Relaxed structures: Pt2Pd2GeSi3

In Pt2Pd2GeSi3, every Pt atom was replaced by Ni, Ru or Ir. Each began in the structure of Pt2Pd2GeSi3, and the atoms and the lattice relaxed within its symmetry.

Ni2Pd2GeSi3 (Pm), relaxed in PBEsol (GPAW):
{"group": "Pm", "cell": {"a": 5.437, "b": 3.411, "c": 5.86, "beta": 90.39}, "sites": [["Ge", "1b", 0.8373, 0.5, 0.5848], ["Ni", "1a", 0.0136, 0, 0.8207], ["Ni", "1b", 0.9935, 0.5, 0.184], ["Pd", "1a", 0.4961, 0, 0.6959], ["Pd", "1b", 0.4921, 0.5, 0.3015], ["Si", "1a", 0.1654, 0, 0.413], ["Si", "1a", 0.7039, 0, 0.0779], ["Si", "1b", 0.298, 0.5, 0.9222]]}

Ni2Pd2GeSi3 (Pm), held on the lattice of Pt2Pd2GeSi3, relaxed in PBEsol (GPAW):
{"group": "Pm", "cell": {"a": 5.618, "b": 3.561, "c": 6.041, "beta": 90.03}, "sites": [["Ge", "1b", 0.8313, 0.5, 0.5856], ["Ni", "1a", 0.0099, 0, 0.8172], ["Ni", "1b", 0.9988, 0.5, 0.189], ["Pd", "1a", 0.489, 0, 0.7002], ["Pd", "1b", 0.497, 0.5, 0.2954], ["Si", "1a", 0.1716, 0, 0.4123], ["Si", "1a", 0.7107, 0, 0.0799], ["Si", "1b", 0.2917, 0.5, 0.9204]]}
